Crystal record: Sc2InAl3Mg3O12 (Cm)

This crystal was modelled from InGaZnO4 (R3m) by replacing Ga by Al, then replacing Zn by Mg, then replacing 66.7% of the In by Sc in an ordered pattern.

r2SCAN: meta-GGA DFT (VASP), gave the structure
HSE06: hybrid DFT (VASP), at the r2SCAN geometry
PBEsol: plane-wave DFT (VASP), relaxed for itself

Computing times, on virtual CPUs of a shared Intel Xeon server
Method | k-points | One run
r2SCAN (VASP) | 5×5×3 | 3.4 min on 4 CPUs
PBEsol (VASP) | 5×5×3 | 3.1 min on 2 CPUs
LAK (VASP) | 5×5×3 | 15 min on 2 CPUs
HSE06 (VASP) | 3×3×2 | 5.9 min on 16 CPUs
One run is the wall time to compute the 21-atom cell from scratch, at fixed geometry with those k-points, plus any analysis of its bands, orbitals and charges, which differs between methods.

data_Sc2InAl3Mg3O12
_symmetry_space_group_name_H-M 'Cm'
_symmetry_Int_Tables_number 8
_cell_length_a 5.639
_cell_length_b 9.768
_cell_length_c 8.522
_cell_angle_alpha 90
_cell_angle_beta 102.74
_cell_angle_gamma 90
loop_
_atom_site_label
_atom_site_fract_x
_atom_site_fract_y
_atom_site_fract_z
O1 0.6951 0 0.1139
O2 0.2094 0.1715 0.114
O3 0.2844 0.3311 0.86
O4 0.2912 0 0.86
O5 0.8787 0 0.6345
O6 0.3777 0.1664 0.6338
O7 0.1383 0.3334 0.4145
O8 0.1373 0 0.4123
Mg1 0.7829 0 0.3519
Mg2 0.2845 0.1672 0.3521
Al1 0.2127 0.3333 0.638
Al2 0.2125 0 0.6374
In1 0.9971 0 0.9911
Sc1 0.4956 0.1666 0.9871

Property | Method and value
Band gap (eV) | r2SCAN gives 4.38, HSE06 gives 5.38, PBEsol gives 3.60
Formation energy (eV/atom) | r2SCAN gives −3.183, PBEsol gives −2.955
Volume per atom (Å³) | r2SCAN gives 10.90, PBEsol gives 10.92
Harmonic-mean electron mass (m_e) | r2SCAN gives 0.431, PBEsol gives 0.403

In r2SCAN the gap is indirect; the valence edge is mainly O p; the conduction edge is mainly O s and In s.

At 0 K, the machine-learned potential SevenNet-0 finds no imaginary vibration at the zone centre. Its r2SCAN energy of mixing from InAlMgO4 and ScAlMgO4 in the R3m structure is +10 meV/atom.